Relaxed structures: La4Sc

Hydrostatic pressure was applied to La4Sc. The atoms and the lattice relaxed at each pressure.

La4Sc (R-3m), relaxed in PBEsol (our DFT code):
{"group": "R-3m", "cell": {"a": 3.563, "c": 43.117}, "sites": [["La", "6c", 0, 0, 0.2018], ["La", "6c", 0, 0, 0.3957], ["Sc", "3a", 0, 0, 0]]}

La4Sc (R-3m), relaxed in rMS-RPBEl (VASP):
{"group": "R-3m", "cell": {"a": 3.657, "c": 44.335}, "sites": [["La", "6c", 0, 0, 0.2015], ["La", "6c", 0, 0, 0.3956], ["Sc", "3a", 0, 0, 0]]}

La4Sc (R-3m), relaxed in HSE03 (our DFT code):
{"group": "R-3m", "cell": {"a": 3.707, "c": 44.78}, "sites": [["La", "6c", 0, 0, 0.2012], ["La", "6c", 0, 0, 0.3939], ["Sc", "3a", 0, 0, 0]]}

La4Sc (R-3m), relaxed in HSE06 (our DFT code):
{"group": "R-3m", "cell": {"a": 3.713, "c": 44.781}, "sites": [["La", "6c", 0, 0, 0.201], ["La", "6c", 0, 0, 0.3935], ["Sc", "3a", 0, 0, 0]]}

La4Sc (R-3m), at 0.5 GPa, relaxed in r2SCAN (our DFT code):
{"group": "R-3m", "cell": {"a": 3.638, "c": 44.032}, "sites": [["La", "6c", 0, 0, 0.2016], ["La", "6c", 0, 0, 0.3947], ["Sc", "3a", 0, 0, 0]]}

La4Sc (R-3m), at 0.5 GPa, relaxed in PBEsol (our DFT code):
{"group": "R-3m", "cell": {"a": 3.545, "c": 42.867}, "sites": [["La", "6c", 0, 0, 0.2018], ["La", "6c", 0, 0, 0.3958], ["Sc", "3a", 0, 0, 0]]}

La4Sc (R-3m), at 0.5 GPa, relaxed in HSE03 (our DFT code):
{"group": "R-3m", "cell": {"a": 3.685, "c": 44.531}, "sites": [["La", "6c", 0, 0, 0.2014], ["La", "6c", 0, 0, 0.3941], ["Sc", "3a", 0, 0, 0]]}

La4Sc (R-3m), at 0.5 GPa, relaxed in HSE06 (our DFT code):
{"group": "R-3m", "cell": {"a": 3.69, "c": 44.53}, "sites": [["La", "6c", 0, 0, 0.2011], ["La", "6c", 0, 0, 0.3937], ["Sc", "3a", 0, 0, 0]]}

La4Sc (R-3m), at 1 GPa, relaxed in r2SCAN (our DFT code):
{"group": "R-3m", "cell": {"a": 3.617, "c": 43.755}, "sites": [["La", "6c", 0, 0, 0.2017], ["La", "6c", 0, 0, 0.3948], ["Sc", "3a", 0, 0, 0]]}

La4Sc (R-3m), at 1 GPa, relaxed in PBEsol (our DFT code):
{"group": "R-3m", "cell": {"a": 3.527, "c": 42.625}, "sites": [["La", "6c", 0, 0, 0.2018], ["La", "6c", 0, 0, 0.3959], ["Sc", "3a", 0, 0, 0]]}

La4Sc (R-3m), at 1 GPa, relaxed in HSE03 (our DFT code):
{"group": "R-3m", "cell": {"a": 3.664, "c": 44.294}, "sites": [["La", "6c", 0, 0, 0.2015], ["La", "6c", 0, 0, 0.3942], ["Sc", "3a", 0, 0, 0]]}

La4Sc (R-3m), at 1 GPa, relaxed in HSE06 (our DFT code):
{"group": "R-3m", "cell": {"a": 3.668, "c": 44.29}, "sites": [["La", "6c", 0, 0, 0.2013], ["La", "6c", 0, 0, 0.3939], ["Sc", "3a", 0, 0, 0]]}

La4Sc (R-3m), at 1.5 GPa, relaxed in r2SCAN (our DFT code):
{"group": "R-3m", "cell": {"a": 3.598, "c": 43.489}, "sites": [["La", "6c", 0, 0, 0.2018], ["La", "6c", 0, 0, 0.395], ["Sc", "3a", 0, 0, 0]]}

La4Sc (R-3m), at 1.5 GPa, relaxed in PBEsol (our DFT code):
{"group": "R-3m", "cell": {"a": 3.511, "c": 42.392}, "sites": [["La", "6c", 0, 0, 0.2018], ["La", "6c", 0, 0, 0.3961], ["Sc", "3a", 0, 0, 0]]}

La4Sc (R-3m), at 1.5 GPa, relaxed in HSE03 (our DFT code):
{"group": "R-3m", "cell": {"a": 3.644, "c": 44.066}, "sites": [["La", "6c", 0, 0, 0.2016], ["La", "6c", 0, 0, 0.3943], ["Sc", "3a", 0, 0, 0]]}

La4Sc (R-3m), at 1.5 GPa, relaxed in HSE06 (our DFT code):
{"group": "R-3m", "cell": {"a": 3.648, "c": 44.059}, "sites": [["La", "6c", 0, 0, 0.2014], ["La", "6c", 0, 0, 0.394], ["Sc", "3a", 0, 0, 0]]}

La4Sc (R-3m), at 2 GPa, relaxed in r2SCAN (our DFT code):
{"group": "R-3m", "cell": {"a": 3.579, "c": 43.233}, "sites": [["La", "6c", 0, 0, 0.2019], ["La", "6c", 0, 0, 0.3951], ["Sc", "3a", 0, 0, 0]]}

La4Sc (R-3m), at 2 GPa, relaxed in PBEsol (our DFT code):
{"group": "R-3m", "cell": {"a": 3.495, "c": 42.173}, "sites": [["La", "6c", 0, 0, 0.2018], ["La", "6c", 0, 0, 0.3962], ["Sc", "3a", 0, 0, 0]]}

La4Sc (R-3m), at 2 GPa, relaxed in rMS-RPBEl (VASP):
{"group": "R-3m", "cell": {"a": 3.575, "c": 43.317}, "sites": [["La", "6c", 0, 0, 0.2016], ["La", "6c", 0, 0, 0.3961], ["Sc", "3a", 0, 0, 0]]}

La4Sc (R-3m), at 2 GPa, relaxed in HSE03 (our DFT code):
{"group": "R-3m", "cell": {"a": 3.625, "c": 43.844}, "sites": [["La", "6c", 0, 0, 0.2017], ["La", "6c", 0, 0, 0.3945], ["Sc", "3a", 0, 0, 0]]}

La4Sc (R-3m), at 2 GPa, relaxed in HSE06 (our DFT code):
{"group": "R-3m", "cell": {"a": 3.628, "c": 43.838}, "sites": [["La", "6c", 0, 0, 0.2016], ["La", "6c", 0, 0, 0.3942], ["Sc", "3a", 0, 0, 0]]}
